Computed properties of Ag4TeO5 (I4/m)

The starting structure is a calculated one from the Alexandria database (agm003658933).

How was it computed?
The geometry is from r2SCAN (our DFT code, 500 eV cutoff) under symmetry constraints. Single-point runs followed with the hybrid HSE06 (our DFT code). Values from PBEsol (our DFT code) and the machine-learned potential SevenNet-0 follow a separate relaxation.

Computing times, on virtual CPUs of a shared AMD EPYC server
Method | k-points | One run
r2SCAN (our DFT code) | 9×9×9 | 1.8 min on 1 CPU
r2SCAN (VASP) | 9×9×9 | not given
PBEsol (our DFT code) | 9×9×9 | 74 s on 1 CPU
r2SCAN (our DFT code, second run) | 9×9×9 | 62 s on 1 CPU
HSE06 (our DFT code) | 9×9×9 | 73 s on 16 CPUs
SevenNet-0 | n/a | under 1 s on 1 CPU
One run is the wall time to compute the 10-atom cell from scratch, at fixed geometry with those k-points, plus any analysis of its bands, orbitals and charges, which differs between methods.

Spin-orbit coupling is left out of the properties listed below, though the crystal holds Te. The density of states is a broadened average over interpolated bands, and can be 20% or more from the value at the Fermi level itself.

Where are the atoms?
data_Ag4TeO5
_symmetry_space_group_name_H-M 'I4/m'
_symmetry_Int_Tables_number 87
_cell_length_a 8.394
_cell_length_b 8.394
_cell_length_c 3.902
_cell_angle_alpha 90
_cell_angle_beta 90
_cell_angle_gamma 90
loop_
_atom_site_label
_atom_site_fract_x
_atom_site_fract_y
_atom_site_fract_z
O1 0 0 0.5
O2 0.2133 0.0849 0
Ag1 0.142 0.3822 0
Te1 0 0 0

What does the calculation predict?
Band gap (eV): r2SCAN gives 0.12, HSE06 gives 0.87, PBEsol gives 0.00
Formation energy (eV/atom): r2SCAN gives −0.532, PBEsol gives −0.426, SevenNet-0 gives −0.460
Volume per atom (Å³): r2SCAN gives 13.75, PBEsol gives 13.41, SevenNet-0 gives 14.61
Bulk modulus (GPa): PBEsol gives 94, SevenNet-0 gives 62
Density of states at E_F (states/eV per atom): PBEsol gives 0.26
Shear modulus (GPa): PBEsol gives 38, SevenNet-0 gives 23
Debye temperature from elasticity (K): PBEsol gives 307, SevenNet-0 gives 242
Highest phonon at Γ (cm⁻¹): PBEsol gives 672, SevenNet-0 gives 554

In VASP, r2SCAN gives a formation energy of −0.578 eV/atom.

What is known of its stability?
At 0 K, PBEsol finds no imaginary vibration at the zone centre, though SevenNet-0 finds a vibration that is very soft or unstable.